Crystal record: Na2Cr9O19 (C2/m)

The starting structure is that of Na2Ti9O19 (C2/m), with Ti replaced by Cr.

VASP relaxed the atoms and the lattice in PBE+U, with PBE PAW potentials (O, Na_pv, Cr_pv), a 520 eV cutoff, Gaussian smearing of 0.05 eV, U = 3.7 eV on Cr d and 6×6×2 k-points along the computed cell's own vectors. r2SCAN was run once at that geometry, with no U, from the same starting spins. Its potential for Cr has the 3p shell in the core. The spins are collinear and spin–orbit coupling is left out, so no moment has an orbital part. An atom's moment is the part within a sphere round it, so the atoms' moments needn't add up to the cell's. In a test, such moments on V to Ni lay typically 0.2 to 0.4 μB from measured ordered moments. In a test, a search of spin orders like the one below ended with antiparallel spins for three in four known antiferromagnets, and with parallel ones for seven in eight ferromagnets.

Computing times, on virtual CPUs of a shared Intel Xeon server
Method | k-points | Work | Runs | Total CPU time
PBE+U (VASP) | 6×6×2 | 1 cell of 30 atoms, relaxed | 9 | 27 h
r2SCAN (VASP) | 6×6×2 | 1 cell of 30 atoms, fixed geometry | 1 | 4 h
A total includes any relaxation, mostly from another method's geometry, and further runs for band edges, spin states, other properties or references, whose cells and meshes can differ.

In a metal, r2SCAN tends to overstate moments. The PBE+U formation energy is against the pure elements, each relaxed by the same method but with no U on Cr. It includes the fitted corrections of Wang et al. (2021) that the Materials Project uses: −0.687 eV for each O and −1.999 eV for each Cr. In a test on known compounds, such values lay typically 0.05 eV per atom from measured enthalpies, and over 0.18 in one case of ten. It doesn't show whether the crystal is stable against other compounds.

Property | Method and value
Net spin moment of the 30-atom cell | PBE+U gives 18.00 μB, r2SCAN gives 18.00 μB
Formation energy | PBE+U gives −1.941 eV/atom
Volume | PBE+U gives 11.32 Å³ per atom

In PBE+U the state given has parallel spins, and no gap or one of under 0.1 eV. Its spins started with sizes of 4 μB on Cr. The crystal was first relaxed from a start with parallel spins, and two other patterns of signs were then tried at that geometry. The first state is the one given. The nearest other had antiparallel spins that don't cancel, with a net moment of 2.37 μB for this cell, and lay 108 meV per atom of Cr above it. An order that wasn't tried may lie lower. The relaxation kept the symmetry of the atoms and their starting spins. Any distortions of under 0.02 Å were then averaged out.

The crystal is monoclinic (C2/m). Its 30-atom cell in JSON:
{"lattice_angstrom": [[6.0926, -1.912, 0.05], [6.0926, 1.912, 0.05], [-3.8578, 0.0, 14.5406]], "species": ["O", "O", "O", "O", "O", "O", "O", "O", "O", "O", "O", "O", "O", "O", "O", "O", "O", "O", "O", "Na", "Na", "Cr", "Cr", "Cr", "Cr", "Cr", "Cr", "Cr", "Cr", "Cr"], "fractional": [[0.7499, 0.7499, 0.7293], [0.8621, 0.8621, 0.9994], [0.9238, 0.9238, 0.2567], [0.6466, 0.6466, 0.876], [0.0762, 0.0762, 0.7433], [0.1379, 0.1379, 0.0006], [0.3534, 0.3534, 0.124], [0.0989, 0.0989, 0.4118], [0.6208, 0.6208, 0.2941], [0.2501, 0.2501, 0.2707], [0.8414, 0.8414, 0.4115], [0.7279, 0.7279, 0.1425], [0.2721, 0.2721, 0.8575], [0.3792, 0.3792, 0.7059], [0.5, 0.5, 0.5], [0.0556, 0.0556, 0.156], [0.9444, 0.9444, 0.844], [0.9011, 0.9011, 0.5882], [0.1586, 0.1586, 0.5885], [0.6741, 0.6741, 0.4694], [0.3259, 0.3259, 0.5306], [0.8048, 0.8048, 0.8819], [0.1952, 0.1952, 0.1181], [0.0856, 0.0856, 0.2878], [0.8888, 0.8888, 0.1271], [0.2169, 0.2169, 0.7077], [0.0, 0.0, 0.5], [0.7831, 0.7831, 0.2923], [0.9144, 0.9144, 0.7122], [0.1112, 0.1112, 0.8729]]}

Spin moments in μB, in the same order of atoms:
PBE+U: −0.09 −0.34 −0.14 −0.17 −0.14 −0.34 −0.17 −0.14 −0.10 −0.09 −0.22 −0.07 −0.07 −0.10 −0.30 −0.11 −0.11 −0.14 −0.22 0.00 0.00 2.24 2.24 2.26 2.46 2.25 2.62 2.25 2.26 2.46
r2SCAN: −0.06 −0.30 −0.11 −0.10 −0.11 −0.30 −0.10 −0.09 −0.09 −0.06 −0.18 −0.03 −0.03 −0.09 −0.23 −0.10 −0.10 −0.09 −0.18 0.00 0.00 2.10 2.10 2.18 2.38 2.22 2.40 2.22 2.18 2.38